Computed properties of AgRh2In (F-43m)

This crystal was built from AgCu2Al (F-43m; itself made from Cu3Al by substitution) by replacing Al by In, then replacing Cu by Rh.

VASP relaxed the cell in PBEsol, with PBE PAW potentials (Rh_pv, Ag, In_d), a 500 eV cutoff, Gaussian smearing of 0.1 eV. That geometry also served for all-electron WC (FLEUR). A copy was also relaxed with the machine-learned potential PET-OMat-S.

Computing times, on virtual CPUs of a shared server
Method | k-points | One run
PBEsol (VASP) | 10×10×10 | not given
WC (FLEUR) | 10×10×10 | 9.1 min on 1 CPU
PET-OMat-S | n/a | under 1 s on 1 CPU
One run is the wall time to compute the 4-atom cell from scratch, at fixed geometry with those k-points, plus any analysis of its bands, orbitals and charges, which differs between methods.

A machine-learned potential finds that this structure, once disturbed, distorts and gains at least 62 meV per atom. The density of states is a broadened average over interpolated bands, and can be 20% or more from the value at the Fermi level itself. The Fermi velocity is from interpolated bands, which at times puts it 10 to 20% too low. The spins were started parallel, and another order may lie lower.

data_AgRh2In
_symmetry_space_group_name_H-M 'F-43m'
_symmetry_Int_Tables_number 216
_cell_length_a 6.326
_cell_length_b 6.326
_cell_length_c 6.326
_cell_angle_alpha 90
_cell_angle_beta 90
_cell_angle_gamma 90
loop_
_atom_site_label
_atom_site_fract_x
_atom_site_fract_y
_atom_site_fract_z
In1 0 0 0
Rh1 0 0 0.5
Rh2 0.25 0.25 0.75
Ag1 0.25 0.25 0.25

Property | Method and value
Formation energy (eV/atom) | PBEsol gives 0.057, PET-OMat-S gives 0.047
Spin moment per atom (μB) | PBEsol gives 0.19, WC gives 0.08
Volume per atom (Å³) | PBEsol gives 15.82, PET-OMat-S gives 16.58
Density of states at E_F (states/eV per atom) | PBEsol gives 1.31, WC gives 1.47
Mean Fermi velocity (10⁵ m/s) | PBEsol gives 2.2, WC gives 1.9

It has no band gap in PBEsol, and the states at the Fermi level are mainly Rh d.

At 0 K, PET-OMat-S finds it unstable against strain. In PBEsol it is unstable against its elements.